Relaxed structures: Bi3SbSTe5

One point defect at a time was put into Bi3SbSTe5: Bi vacancy (site 3 of 3); O interstitial. The perfect cell has 30 atoms. Its lattice was held, and the atoms relaxed.

A neutral Bi vacancy (site 3 of 3) in Bi3SbSTe5 (P1), 30-atom cell, relaxed in PBE+D3(BJ) (VASP):
29
Lattice="0.9093 4.3008 -7.3582 -10.0687 -2.1504 0.1027 -0.9093 8.6016 7.3582" pbc="T T T"
Te -9.129 2.137 -7.193
Bi -1.553 4.297 -5.151
Te -5.803 2.143 -4.364
Te -9.523 0.026 -3.584
Te -9.498 4.229 -3.56
Te -3.435 8.593 -2.931
Te -3.519 4.272 -2.848
Bi -7.744 6.373 -1.997
Bi -1.726 2.17 -1.478
Bi -1.78 6.451 -1.482
S -6.524 -0.113 -0.578
S -6.506 4.451 -0.553
S -6.574 8.605 -0.608
Te -9.919 2.159 0.034
Te -10.04 6.435 0.146
Te -3.9 2.183 0.712
Te -3.858 6.434 0.779
Te -4.018 10.721 0.786
Sb -8.027 -0.034 1.388
Sb -8.024 4.322 1.378
Sb -8.036 8.635 1.465
Bi -2.105 4.236 2.168
Bi -2.324 8.647 2.282
Te -6.602 2.144 2.894
Te -6.578 6.484 2.947
Te -10.474 4.306 3.811
Te -4.416 8.634 4.51
Bi -8.658 6.562 5.371
Bi -2.749 6.426 5.861

A neutral O interstitial in Bi3SbSTe5 (P1), 30-atom cell, relaxed in PBE+D3(BJ) (VASP):
31
Lattice="0.9093 4.3008 -7.3582 -10.0687 -2.1504 0.1027 -0.9093 8.6016 7.3582" pbc="T T T"
Bi -1.497 4.276 -5.155
Te -5.663 2.032 -4.419
Te -9.41 4.239 -3.611
Te -3.435 4.279 -2.831
Te -3.31 8.611 -2.729
Bi -7.724 2.087 -2.057
Bi -7.724 6.42 -1.996
Bi -1.691 2.158 -1.453
Bi -1.641 6.358 -1.47
Bi -1.651 10.771 -1.425
S -6.538 -0.213 -0.789
S -6.514 4.28 -0.612
S -6.527 8.56 -0.631
Te -10.026 10.683 0.142
Te -9.944 2.087 0.21
Te -9.98 6.391 0.195
Te -3.878 2.129 0.696
Te -3.862 6.39 0.696
Te -3.889 10.706 0.706
Sb -7.993 -0.192 1.326
Sb -8.068 8.558 1.447
Sb -8 4.342 1.496
O -6.581 1.139 1.805
Bi -2.346 4.26 2.206
Bi -2.384 8.549 2.214
Te -6.567 6.458 2.931
Te -6.319 2.518 3.21
Te -10.406 4.201 3.729
Te -10.378 8.571 3.748
Te -4.299 8.568 4.562
Bi -8.679 6.368 5.246
